Relaxed structures: YNbO4

Films of YNbO4 with (010) faces were cut to different thicknesses. Each has the bulk's composition, and bare surfaces. The in-plane lattice was held at the bulk's, and all atoms relaxed.

The (010) surface of YNbO4 (C2/c), 5.5 Å film, relaxed in PBEsol (Quantum ESPRESSO):
12
Lattice="5.2759 0 0 -0.4229 5.0394 0 0 0 17.7711" pbc="T T F"
O 3.603 2.815 6.573
O 1.039 4.744 6.573
Y -0.106 1.26 7.547
Nb 2.321 3.78 7.473
O 3.656 0.052 8.467
O 1.408 2.468 8.467
O 1.018 0.052 9.304
O 4.046 2.468 9.304
Y 2.532 1.26 10.224
Nb -0.317 3.78 10.298
O 0.965 2.815 11.198
O 3.676 4.744 11.198

The (010) surface of YNbO4 (C2/c), 10.9 Å film, relaxed in PBEsol (Quantum ESPRESSO):
24
Lattice="5.2759 0 0 -0.4229 5.0394 0 0 0 23.225" pbc="T T F"
O 3.626 2.855 6.563
O 1.015 4.704 6.563
Y -0.106 1.26 7.543
Nb 2.321 3.78 7.466
O 3.582 0.122 8.438
O 1.482 2.397 8.438
O 4.15 2.584 9.297
O 0.492 4.975 9.297
Y 2.532 1.26 10.197
Nb -0.317 3.78 10.462
O 1.063 2.702 11.261
O 3.579 4.857 11.261
O 1.274 0.182 11.964
O 3.79 2.338 11.964
Nb -0.106 1.26 12.763
Y 2.321 3.78 13.028
O 4.361 0.065 13.928
O 0.703 2.455 13.928
O 3.371 2.642 14.787
O 1.271 4.917 14.787
Y -0.317 3.78 15.682
Nb 2.532 1.26 15.759
O 3.838 0.335 16.662
O 1.227 2.184 16.662

The (010) surface of YNbO4 (C2/c), 16.4 Å film, relaxed in PBEsol (Quantum ESPRESSO):
36
Lattice="5.2759 0 0 -0.4229 5.0394 0 0 0 28.6789" pbc="T T F"
O 3.626 2.856 6.562
O 1.015 4.703 6.562
Y -0.106 1.26 7.543
Nb 2.321 3.78 7.467
O 3.582 0.123 8.439
O 1.483 2.397 8.439
O 4.152 2.586 9.295
O 0.49 4.973 9.295
Y 2.532 1.26 10.195
Nb -0.317 3.78 10.462
O 1.062 2.702 11.263
O 3.58 4.857 11.263
O 1.284 0.19 11.956
O 3.781 2.33 11.956
Nb -0.106 1.26 12.757
Y 2.321 3.78 13.022
O 4.436 0.005 13.91
O 0.629 2.514 13.91
O 1.798 0.005 14.769
O 3.267 2.514 14.769
Y -0.317 3.78 15.657
Nb 2.532 1.26 15.922
O 3.922 0.19 16.723
O 1.143 2.33 16.723
O 3.699 2.702 17.416
O 0.942 4.857 17.416
Nb 2.321 3.78 18.217
Y -0.106 1.26 18.484
O 1.514 2.586 19.384
O 3.128 4.973 19.384
O 0.944 0.123 20.24
O 4.121 2.397 20.24
Y 2.532 1.26 21.136
Nb -0.317 3.78 21.212
O 0.988 2.856 22.117
O 3.653 4.704 22.117
